Relaxed structures: Pb5S2Se2Te

In Pb5S2Se2Te, every Pb atom was replaced by Ge, Cd or Sn. Each began in the structure of Pb5S2Se2Te, and the atoms and the lattice relaxed within its symmetry.

Ge5S2Se2Te (R3m), relaxed in HSE06:
{"group": "R3m", "cell": {"a": 3.918, "c": 52.221}, "sites": [["Ge", "3a", 0, 0, 0.1978], ["Ge", "3a", 0, 0, 0.3938], ["Ge", "3a", 0, 0, 0.5935], ["Ge", "3a", 0, 0, 0.8014], ["Ge", "3a", 0, 0, 0.9938], ["S", "3a", 0, 0, 0.5082], ["S", "3a", 0, 0, 0.904], ["Se", "3a", 0, 0, 0.3014], ["Se", "3a", 0, 0, 0.7016], ["Te", "3a", 0, 0, 0.1045]]}

Ge5S2Se2Te (R3m), relaxed in HISS:
{"group": "R3m", "cell": {"a": 3.881, "c": 54.174}, "sites": [["Ge", "3a", 0, 0, 0.0069], ["Ge", "3a", 0, 0, 0.1998], ["Ge", "3a", 0, 0, 0.4069], ["Ge", "3a", 0, 0, 0.6069], ["Ge", "3a", 0, 0, 0.8026], ["S", "3a", 0, 0, 0.0951], ["S", "3a", 0, 0, 0.4909], ["Se", "3a", 0, 0, 0.2978], ["Se", "3a", 0, 0, 0.698], ["Te", "3a", 0, 0, 0.8952]]}

Cd5S2Se2Te (R3m), unstable to distortion according to a learned potential, relaxed in r2SCAN:
{"group": "R3m", "cell": {"a": 4.001, "c": 49.442}, "sites": [["Cd", "3a", 0, 0, 0.2023], ["Cd", "3a", 0, 0, 0.3967], ["Cd", "3a", 0, 0, 0.5971], ["Cd", "3a", 0, 0, 0.8073], ["Cd", "3a", 0, 0, 0.9968], ["S", "3a", 0, 0, 0.5042], ["S", "3a", 0, 0, 0.8994], ["Se", "3a", 0, 0, 0.2971], ["Se", "3a", 0, 0, 0.6972], ["Te", "3a", 0, 0, 0.102]]}

Cd5S2Se2Te (R3m), unstable to distortion according to a learned potential, relaxed in PBEsol:
{"group": "R3m", "cell": {"a": 3.945, "c": 49.183}, "sites": [["Cd", "3a", 0, 0, 0.0035], ["Cd", "3a", 0, 0, 0.1921], ["Cd", "3a", 0, 0, 0.403], ["Cd", "3a", 0, 0, 0.6037], ["Cd", "3a", 0, 0, 0.7974], ["S", "3a", 0, 0, 0.1007], ["S", "3a", 0, 0, 0.4958], ["Se", "3a", 0, 0, 0.3028], ["Se", "3a", 0, 0, 0.703], ["Te", "3a", 0, 0, 0.898]]}

Cd5S2Se2Te (R3m), unstable to distortion according to a learned potential, relaxed in HSE06:
{"group": "R3m", "cell": {"a": 4.002, "c": 49.369}, "sites": [["Cd", "3a", 0, 0, 0.2021], ["Cd", "3a", 0, 0, 0.397], ["Cd", "3a", 0, 0, 0.5971], ["Cd", "3a", 0, 0, 0.807], ["Cd", "3a", 0, 0, 0.997], ["S", "3a", 0, 0, 0.5042], ["S", "3a", 0, 0, 0.8993], ["Se", "3a", 0, 0, 0.2971], ["Se", "3a", 0, 0, 0.6973], ["Te", "3a", 0, 0, 0.102]]}

Cd5S2Se2Te (R3m), unstable to distortion according to a learned potential, relaxed in HISS:
{"group": "R3m", "cell": {"a": 3.994, "c": 49.068}, "sites": [["Cd", "3a", 0, 0, 0.202], ["Cd", "3a", 0, 0, 0.3973], ["Cd", "3a", 0, 0, 0.5971], ["Cd", "3a", 0, 0, 0.8066], ["Cd", "3a", 0, 0, 0.9971], ["S", "3a", 0, 0, 0.5042], ["S", "3a", 0, 0, 0.8994], ["Se", "3a", 0, 0, 0.2971], ["Se", "3a", 0, 0, 0.6973], ["Te", "3a", 0, 0, 0.1019]]}

Sn5S2Se2Te (R3m), relaxed in HISS:
{"group": "R3m", "cell": {"a": 4.199, "c": 54.622}, "sites": [["S", "3a", 0, 0, 0.5074], ["S", "3a", 0, 0, 0.9034], ["Se", "3a", 0, 0, 0.3008], ["Se", "3a", 0, 0, 0.7011], ["Sn", "3a", 0, 0, 0.1982], ["Sn", "3a", 0, 0, 0.3945], ["Sn", "3a", 0, 0, 0.594], ["Sn", "3a", 0, 0, 0.8023], ["Sn", "3a", 0, 0, 0.9943], ["Te", "3a", 0, 0, 0.104]]}

Sn5S2Se2Te (R3m), held on the lattice of Pb5S2Se2Te, relaxed in HSE06:
{"group": "R3m", "cell": {"a": 4.353, "c": 53.332}, "sites": [["S", "3a", 0, 0, 0.0969], ["S", "3a", 0, 0, 0.4928], ["Se", "3a", 0, 0, 0.2991], ["Se", "3a", 0, 0, 0.6995], ["Sn", "3a", 0, 0, 0.0055], ["Sn", "3a", 0, 0, 0.1971], ["Sn", "3a", 0, 0, 0.4061], ["Sn", "3a", 0, 0, 0.6054], ["Sn", "3a", 0, 0, 0.8017], ["Te", "3a", 0, 0, 0.8959]]}

Sn5S2Se2Te (R3m), held on the lattice of Pb5S2Se2Te, relaxed in HISS:
{"group": "R3m", "cell": {"a": 4.34, "c": 53.146}, "sites": [["S", "3a", 0, 0, 0.5075], ["S", "3a", 0, 0, 0.9033], ["Se", "3a", 0, 0, 0.3008], ["Se", "3a", 0, 0, 0.7011], ["Sn", "3a", 0, 0, 0.1981], ["Sn", "3a", 0, 0, 0.3944], ["Sn", "3a", 0, 0, 0.5937], ["Sn", "3a", 0, 0, 0.8026], ["Sn", "3a", 0, 0, 0.9942], ["Te", "3a", 0, 0, 0.1042]]}
